Relaxed structures: CrMn2Si

In CrMn2Si, one Mn atom in 16 was replaced by Ti, Co or Cd. All runs used one cell of 32 atoms, in which the atoms and the lattice relaxed.

CrMn2Si (Fm-3m), relaxed in r2SCAN:
{"group": "Fm-3m", "cell": {"a": 5.549}, "sites": [["Cr", "4a", 0, 0, 0], ["Mn", "8c", 0.25, 0.25, 0.25], ["Si", "4b", 0, 0, 0.5]]}

CrMn2Si (Fm-3m), relaxed in HSE06:
{"group": "Fm-3m", "cell": {"a": 5.523}, "sites": [["Cr", "4a", 0, 0, 0], ["Mn", "8c", 0.25, 0.25, 0.25], ["Si", "4b", 0, 0, 0.5]]}

CrMn2Si (Fm-3m), relaxed in HSE12s:
{"group": "Fm-3m", "cell": {"a": 5.51}, "sites": [["Cr", "4a", 0, 0, 0], ["Mn", "8c", 0.25, 0.25, 0.25], ["Si", "4b", 0, 0, 0.5]]}

Ti substituting for Mn in CrMn2Si (Fm-3m), 1 in 16, relaxed in r2SCAN:
{"group": "F-43m", "cell": {"a": 11.162}, "sites": [["Cr", "16e", 0.1242, 0.1242, 0.6242], ["Cr", "16e", 0.1284, 0.1284, 0.1284], ["Mn", "4b", 0, 0, 0.5], ["Mn", "4c", 0.25, 0.25, 0.25], ["Mn", "4d", 0.25, 0.25, 0.75], ["Mn", "24f", 0, 0, 0.2491], ["Mn", "24g", 0.0004, 0.25, 0.25], ["Si", "16e", 0.1247, 0.1247, 0.3753], ["Si", "16e", 0.1296, 0.1296, 0.8704], ["Ti", "4a", 0, 0, 0]]}

Ti substituting for Mn in CrMn2Si (Fm-3m), 1 in 16, relaxed in PBEsol:
{"group": "F-43m", "cell": {"a": 11.132}, "sites": [["Cr", "16e", 0.1239, 0.1239, 0.6239], ["Cr", "16e", 0.1287, 0.1287, 0.1287], ["Mn", "4b", 0, 0, 0.5], ["Mn", "4c", 0.25, 0.25, 0.25], ["Mn", "4d", 0.25, 0.25, 0.75], ["Mn", "24f", 0, 0, 0.2489], ["Mn", "24g", 0.0005, 0.25, 0.25], ["Si", "16e", 0.1245, 0.1245, 0.3755], ["Si", "16e", 0.1296, 0.1296, 0.8704], ["Ti", "4a", 0, 0, 0]]}

Ti substituting for Mn in CrMn2Si (Fm-3m), 1 in 16, relaxed in HSE06:
{"group": "F-43m", "cell": {"a": 11.107}, "sites": [["Cr", "16e", 0.124, 0.124, 0.624], ["Cr", "16e", 0.1275, 0.1275, 0.1275], ["Mn", "4b", 0, 0, 0.5], ["Mn", "4c", 0.25, 0.25, 0.25], ["Mn", "4d", 0.25, 0.25, 0.75], ["Mn", "24f", 0, 0, 0.2496], ["Mn", "24g", 0.0003, 0.25, 0.75], ["Si", "16e", 0.1252, 0.1252, 0.3748], ["Si", "16e", 0.1298, 0.1298, 0.8702], ["Ti", "4a", 0, 0, 0]]}

Ti substituting for Mn in CrMn2Si (Fm-3m), 1 in 16, relaxed in HSE12s:
{"group": "F-43m", "cell": {"a": 11.09}, "sites": [["Cr", "16e", 0.1238, 0.1238, 0.6238], ["Cr", "16e", 0.127, 0.127, 0.127], ["Mn", "4b", 0, 0, 0.5], ["Mn", "4c", 0.25, 0.25, 0.25], ["Mn", "4d", 0.25, 0.25, 0.75], ["Mn", "24f", 0, 0, 0.2504], ["Mn", "24g", 0.0006, 0.25, 0.75], ["Si", "16e", 0.1255, 0.1255, 0.3745], ["Si", "16e", 0.1298, 0.1298, 0.8702], ["Ti", "4a", 0, 0, 0]]}

Co substituting for Mn in CrMn2Si (Fm-3m), 1 in 16, relaxed in r2SCAN:
{"group": "F-43m", "cell": {"a": 11.092}, "sites": [["Co", "4a", 0, 0, 0], ["Cr", "16e", 0.1256, 0.1256, 0.6256], ["Cr", "16e", 0.1282, 0.1282, 0.1282], ["Mn", "4b", 0, 0, 0.5], ["Mn", "4c", 0.25, 0.25, 0.25], ["Mn", "4d", 0.25, 0.25, 0.75], ["Mn", "24f", 0, 0, 0.2475], ["Mn", "24g", 0.0001, 0.25, 0.75], ["Si", "16e", 0.1237, 0.1237, 0.3763], ["Si", "16e", 0.1241, 0.1241, 0.8759]]}

Co substituting for Mn in CrMn2Si (Fm-3m), 1 in 16, relaxed in PBEsol:
{"group": "F-43m", "cell": {"a": 11.065}, "sites": [["Co", "4a", 0, 0, 0], ["Cr", "16e", 0.1257, 0.1257, 0.6257], ["Cr", "16e", 0.1287, 0.1287, 0.1287], ["Mn", "4b", 0, 0, 0.5], ["Mn", "4c", 0.25, 0.25, 0.25], ["Mn", "4d", 0.25, 0.25, 0.75], ["Mn", "24f", 0, 0, 0.2477], ["Mn", "24g", 0.0003, 0.25, 0.75], ["Si", "16e", 0.1236, 0.1236, 0.3764], ["Si", "16e", 0.1238, 0.1238, 0.8762]]}

Co substituting for Mn in CrMn2Si (Fm-3m), 1 in 16, relaxed in HSE06:
{"group": "F-43m", "cell": {"a": 11.029}, "sites": [["Co", "4a", 0, 0, 0], ["Cr", "16e", 0.1256, 0.1256, 0.6256], ["Cr", "16e", 0.1283, 0.1283, 0.1283], ["Mn", "4b", 0, 0, 0.5], ["Mn", "4c", 0.25, 0.25, 0.25], ["Mn", "4d", 0.25, 0.25, 0.75], ["Mn", "24f", 0, 0, 0.2473], ["Mn", "24g", 0, 0.25, 0.75], ["Si", "16e", 0.1235, 0.1235, 0.3765], ["Si", "16e", 0.1245, 0.1245, 0.8755]]}

Co substituting for Mn in CrMn2Si (Fm-3m), 1 in 16, relaxed in HSE12s:
{"group": "F-43m", "cell": {"a": 11.002}, "sites": [["Co", "4a", 0, 0, 0], ["Cr", "16e", 0.1255, 0.1255, 0.6255], ["Cr", "16e", 0.1284, 0.1284, 0.1284], ["Mn", "4b", 0, 0, 0.5], ["Mn", "4c", 0.25, 0.25, 0.25], ["Mn", "4d", 0.25, 0.25, 0.75], ["Mn", "24f", 0, 0, 0.247], ["Mn", "24g", 0.0001, 0.25, 0.75], ["Si", "16e", 0.1234, 0.1234, 0.3766], ["Si", "16e", 0.1247, 0.1247, 0.8753]]}

Cd substituting for Mn in CrMn2Si (Fm-3m), 1 in 16, relaxed in r2SCAN:
{"group": "F-43m", "cell": {"a": 11.198}, "sites": [["Cd", "4a", 0, 0, 0], ["Cr", "16e", 0.1237, 0.1237, 0.6237], ["Cr", "16e", 0.1323, 0.1323, 0.1323], ["Mn", "4b", 0, 0, 0.5], ["Mn", "4c", 0.25, 0.25, 0.25], ["Mn", "4d", 0.25, 0.25, 0.75], ["Mn", "24f", 0, 0, 0.2499], ["Mn", "24g", 0.0003, 0.25, 0.75], ["Si", "16e", 0.1238, 0.1238, 0.3762], ["Si", "16e", 0.1313, 0.1313, 0.8687]]}

Cd substituting for Mn in CrMn2Si (Fm-3m), 1 in 16, relaxed in PBEsol:
{"group": "F-43m", "cell": {"a": 11.17}, "sites": [["Cd", "4a", 0, 0, 0], ["Cr", "16e", 0.1228, 0.1228, 0.6228], ["Cr", "16e", 0.1328, 0.1328, 0.1328], ["Mn", "4b", 0, 0, 0.5], ["Mn", "4c", 0.25, 0.25, 0.25], ["Mn", "4d", 0.25, 0.25, 0.75], ["Mn", "24f", 0, 0, 0.2494], ["Mn", "24g", 0.0002, 0.25, 0.75], ["Si", "16e", 0.1238, 0.1238, 0.3762], ["Si", "16e", 0.1315, 0.1315, 0.8685]]}

Cd substituting for Mn in CrMn2Si (Fm-3m), 1 in 16, relaxed in HSE06:
{"group": "F-43m", "cell": {"a": 11.142}, "sites": [["Cd", "4a", 0, 0, 0], ["Cr", "16e", 0.124, 0.124, 0.624], ["Cr", "16e", 0.1312, 0.1312, 0.1312], ["Mn", "4b", 0, 0, 0.5], ["Mn", "4c", 0.25, 0.25, 0.25], ["Mn", "4d", 0.25, 0.25, 0.75], ["Mn", "24f", 0, 0, 0.2504], ["Mn", "24g", 0.0007, 0.25, 0.75], ["Si", "16e", 0.124, 0.124, 0.376], ["Si", "16e", 0.1312, 0.1312, 0.8688]]}

Cd substituting for Mn in CrMn2Si (Fm-3m), 1 in 16, relaxed in HSE12s:
{"group": "F-43m", "cell": {"a": 11.121}, "sites": [["Cd", "4a", 0, 0, 0], ["Cr", "16e", 0.1241, 0.1241, 0.6241], ["Cr", "16e", 0.1318, 0.1318, 0.1318], ["Mn", "4b", 0, 0, 0.5], ["Mn", "4c", 0.25, 0.25, 0.25], ["Mn", "4d", 0.25, 0.25, 0.75], ["Mn", "24f", 0, 0, 0.2498], ["Mn", "24g", 0.0017, 0.25, 0.75], ["Si", "16e", 0.1237, 0.1237, 0.3763], ["Si", "16e", 0.1316, 0.1316, 0.8684]]}
